Computed properties of HgPdSi2 (Cmcm)

This crystal was modelled from LiNiSi2 (Cmcm; itself made from LaNiSi2 by substitution) by replacing Ni by Pd, then replacing Li by Hg.

Method
We optimised the atoms and lattice with plane-wave PBE in VASP, keeping the symmetry. For comparison we relaxed it with the machine-learned potential PET-OMat-S.

Computing times, on virtual CPUs of a shared server
Method | k-points | One run
PBE (VASP) | 10×10×10 | 2.4 min on 8 CPUs
r2SCAN (VASP) | 10×10×10 | 5.5 min on 8 CPUs
PET-OMat-S | n/a | under 1 s on 1 CPU
One run is the wall time to compute the 8-atom cell from scratch, at fixed geometry with those k-points, plus any analysis of its bands, orbitals and charges, which differs between methods.

A machine-learned potential finds that this structure, once disturbed, distorts and gains at least 29 meV per atom. The density of states is a broadened average over interpolated bands, and can be 20% or more from the value at the Fermi level itself.

Structure
The crystal is orthorhombic (Cmcm). Its primitive cell in JSON:
{"lattice_angstrom": [[0.0, 0.0, -3.7003], [-4.0044, 0.0, 0.0], [-2.0022, 9.6786, 0.0]], "species": ["Hg", "Hg", "Si", "Si", "Si", "Si", "Pd", "Pd"], "fractional": [[0.75, 0.9024, 0.1951], [0.25, 0.0976, 0.8049], [0.75, 0.5378, 0.9244], [0.25, 0.4622, 0.0756], [0.75, 0.2464, 0.5071], [0.25, 0.7536, 0.4929], [0.75, 0.6685, 0.663], [0.25, 0.3315, 0.337]]}

Stability
At 0 K, PET-OMat-S finds it unstable, with imaginary vibration at the zone centre (down to 54i cm⁻¹).

Properties
Method | Formation energy (eV/atom) | Volume per atom (Å³) | Bulk modulus (GPa) | Density of states at E_F (states/eV per atom)
PBE | 0.018 | 17.93 | n/a | 0.46
PET-OMat-S | 0.013 | 17.87 | 87 | n/a

It has no band gap in PBE, and the states at the Fermi level are mainly Pd d and Si p.